Relaxed structures: Au2N2C2SO

Biaxial strain was applied to Au2N2C2SO in the (001) plane. Positive strain is tensile. Indices refer to the conventional cell of the ordered crystal (Pm). The atoms and the rest of the lattice relaxed, so that the only stress is the imposed one.

Au2N2C2SO (Pm), relaxed in HSE06+D3 (VASP) (doubtful: two programs disagree under rVV10):
{"group": "Pm", "cell": {"a": 3.622, "b": 6.458, "c": 6.597, "beta": 95.99}, "sites": [["Au", "2c", 0.9785, 0.2509, 0.995], ["C", "1a", 0.8009, 0, 0.6296], ["C", "1b", 0.2002, 0.5, 0.3547], ["N", "1a", 0.8945, 0, 0.8119], ["N", "1b", 0.0683, 0.5, 0.1782], ["O", "1a", 0.7102, 0, 0.4543], ["S", "1b", 0.3689, 0.5, 0.5813]]}

Au2N2C2SO (Pm), relaxed in r2SCAN+D3(BJ) (our DFT code) (doubtful: two programs disagree under rVV10):
{"group": "Pm", "cell": {"a": 3.43, "b": 6.209, "c": 6.645, "beta": 95.64}, "sites": [["Au", "2c", 0.973, 0.2517, 0.9947], ["C", "1a", 0.8087, 0, 0.6188], ["C", "1b", 0.1966, 0.5, 0.3651], ["N", "1a", 0.8958, 0, 0.8006], ["N", "1b", 0.0566, 0.5, 0.1903], ["O", "1a", 0.7255, 0, 0.4442], ["S", "1b", 0.3708, 0.5, 0.5917]]}

Au2N2C2SO (Pm), +1% biaxial strain in the (001) plane, relaxed in HSE06+D3 (VASP) (doubtful: two programs disagree under rVV10):
{"group": "Pm", "cell": {"a": 3.656, "b": 6.522, "c": 6.531, "beta": 95.71}, "sites": [["Au", "2c", 0.9814, 0.2508, 0.9948], ["C", "1a", 0.7924, 0, 0.6306], ["C", "1b", 0.2065, 0.5, 0.3537], ["N", "1a", 0.8938, 0, 0.8136], ["N", "1b", 0.0744, 0.5, 0.176], ["O", "1a", 0.6945, 0, 0.4547], ["S", "1b", 0.3756, 0.5, 0.5818]]}

Au2N2C2SO (Pm), +1% biaxial strain in the (001) plane, relaxed in rVV10 (our DFT code) (doubtful: two programs disagree under rVV10):
{"group": "Pm", "cell": {"a": 3.474, "b": 6.637, "c": 6.35, "beta": 94.27}, "sites": [["Au", "2c", 0.991, 0.2503, 0.9938], ["C", "1a", 0.7607, 0, 0.6217], ["C", "1b", 0.2297, 0.5, 0.3627], ["N", "1a", 0.9036, 0, 0.8047], ["N", "1b", 0.0829, 0.5, 0.1808], ["O", "1a", 0.6261, 0, 0.4456], ["S", "1b", 0.415, 0.5, 0.5968]]}

Au2N2C2SO (Pm), +1% biaxial strain in the (001) plane, relaxed in r2SCAN+D3(BJ) (our DFT code) (doubtful: two programs disagree under rVV10):
{"group": "Pm", "cell": {"a": 3.464, "b": 6.271, "c": 6.571, "beta": 95.21}, "sites": [["Au", "2c", 0.9773, 0.2516, 0.9945], ["C", "1a", 0.7979, 0, 0.6192], ["C", "1b", 0.2039, 0.5, 0.3648], ["N", "1a", 0.8972, 0, 0.8016], ["N", "1b", 0.064, 0.5, 0.1886], ["O", "1a", 0.7037, 0, 0.4441], ["S", "1b", 0.3788, 0.5, 0.5928]]}

Au2N2C2SO (Pm), +2% biaxial strain in the (001) plane, relaxed in HSE06+D3 (VASP) (doubtful: two programs disagree under rVV10):
{"group": "Pm", "cell": {"a": 3.692, "b": 6.586, "c": 6.455, "beta": 95.51}, "sites": [["Au", "2c", 0.9833, 0.2507, 0.9947], ["C", "1a", 0.7854, 0, 0.6311], ["C", "1b", 0.2119, 0.5, 0.3532], ["N", "1a", 0.8932, 0, 0.8152], ["N", "1b", 0.0785, 0.5, 0.174], ["O", "1a", 0.6815, 0, 0.4543], ["S", "1b", 0.383, 0.5, 0.5829]]}

Au2N2C2SO (Pm), +2% biaxial strain in the (001) plane, relaxed in rVV10 (our DFT code) (doubtful: two programs disagree under rVV10):
{"group": "Pm", "cell": {"a": 3.509, "b": 6.703, "c": 6.269, "beta": 94.17}, "sites": [["Au", "2c", 0.993, 0.2502, 0.9935], ["C", "1a", 0.7505, 0, 0.6226], ["C", "1b", 0.2383, 0.5, 0.3618], ["N", "1a", 0.8991, 0, 0.8064], ["N", "1b", 0.0903, 0.5, 0.1783], ["O", "1a", 0.6101, 0, 0.4459], ["S", "1b", 0.4259, 0.5, 0.598]]}

Au2N2C2SO (Pm), +2% biaxial strain in the (001) plane, relaxed in r2SCAN+D3(BJ) (our DFT code) (doubtful: two programs disagree under rVV10):
{"group": "Pm", "cell": {"a": 3.498, "b": 6.333, "c": 6.49, "beta": 94.87}, "sites": [["Au", "2c", 0.981, 0.2514, 0.9943], ["C", "1a", 0.7862, 0, 0.6196], ["C", "1b", 0.2125, 0.5, 0.3644], ["N", "1a", 0.8966, 0, 0.8025], ["N", "1b", 0.0718, 0.5, 0.1869], ["O", "1a", 0.6817, 0, 0.444], ["S", "1b", 0.3891, 0.5, 0.5941]]}

Au2N2C2SO (Pm), +3% biaxial strain in the (001) plane, relaxed in HSE06+D3 (VASP) (doubtful: two programs disagree under rVV10):
{"group": "Pm", "cell": {"a": 3.728, "b": 6.651, "c": 6.354, "beta": 95.03}, "sites": [["Au", "2c", 0.9867, 0.2506, 0.9944], ["C", "1a", 0.7711, 0, 0.6322], ["C", "1b", 0.2235, 0.5, 0.3521], ["N", "1a", 0.8901, 0, 0.8168], ["N", "1b", 0.0876, 0.5, 0.1715], ["O", "1a", 0.6566, 0, 0.455], ["S", "1b", 0.3977, 0.5, 0.5836]]}

Au2N2C2SO (Pm), +3% biaxial strain in the (001) plane, relaxed in rVV10 (our DFT code) (doubtful: two programs disagree under rVV10):
{"group": "Pm", "cell": {"a": 3.544, "b": 6.769, "c": 6.189, "beta": 93.98}, "sites": [["Au", "2c", 0.9937, 0.2502, 0.9933], ["C", "1a", 0.7434, 0, 0.6236], ["C", "1b", 0.2446, 0.5, 0.3608], ["N", "1a", 0.8949, 0, 0.8086], ["N", "1b", 0.0952, 0.5, 0.1758], ["O", "1a", 0.5998, 0, 0.4459], ["S", "1b", 0.4347, 0.5, 0.5987]]}

Au2N2C2SO (Pm), +3% biaxial strain in the (001) plane, relaxed in r2SCAN+D3(BJ) (our DFT code) (doubtful: two programs disagree under rVV10):
{"group": "Pm", "cell": {"a": 3.533, "b": 6.396, "c": 6.403, "beta": 94.46}, "sites": [["Au", "2c", 0.9847, 0.2513, 0.994], ["C", "1a", 0.7733, 0, 0.6202], ["C", "1b", 0.2224, 0.5, 0.3639], ["N", "1a", 0.8945, 0, 0.8035], ["N", "1b", 0.0809, 0.5, 0.1849], ["O", "1a", 0.6587, 0, 0.4443], ["S", "1b", 0.4009, 0.5, 0.5952]]}

Au2N2C2SO (Pm), +3% biaxial strain in the (001) plane, other dimensions held, relaxed in HSE06+D3 (VASP) (doubtful: two programs disagree under rVV10):
{"group": "Pm", "cell": {"a": 3.729, "b": 6.651, "c": 6.603, "beta": 96.28}, "sites": [["Au", "2c", 0.9796, 0.251, 0.9946], ["C", "1a", 0.8036, 0, 0.6388], ["C", "1b", 0.197, 0.5, 0.3458], ["N", "1a", 0.8962, 0, 0.8214], ["N", "1b", 0.0692, 0.5, 0.1686], ["O", "1a", 0.714, 0, 0.4636], ["S", "1b", 0.3607, 0.5, 0.5727]]}

Au2N2C2SO (Pm), +3% biaxial strain in the (001) plane, other dimensions held, relaxed in rVV10 (our DFT code) (doubtful: two programs disagree under rVV10):
{"group": "Pm", "cell": {"a": 3.544, "b": 6.769, "c": 6.429, "beta": 94.65}, "sites": [["Au", "2c", 0.9929, 0.2511, 0.9924], ["C", "1a", 0.7647, 0, 0.6321], ["C", "1b", 0.2249, 0.5, 0.3533], ["N", "1a", 0.9051, 0, 0.8136], ["N", "1b", 0.0851, 0.5, 0.172], ["O", "1a", 0.632, 0, 0.4579], ["S", "1b", 0.4022, 0.5, 0.5863]]}

Au2N2C2SO (Pm), +3% biaxial strain in the (001) plane, other dimensions held, relaxed in r2SCAN+D3(BJ) (our DFT code) (doubtful: two programs disagree under rVV10):
{"group": "Pm", "cell": {"a": 3.533, "b": 6.396, "c": 6.646, "beta": 95.75}, "sites": [["Au", "2c", 0.976, 0.2523, 0.9937], ["C", "1a", 0.8066, 0, 0.6276], ["C", "1b", 0.1965, 0.5, 0.3569], ["N", "1a", 0.8966, 0, 0.8094], ["N", "1b", 0.0625, 0.5, 0.1813], ["O", "1a", 0.7206, 0, 0.4534], ["S", "1b", 0.3652, 0.5, 0.5839]]}
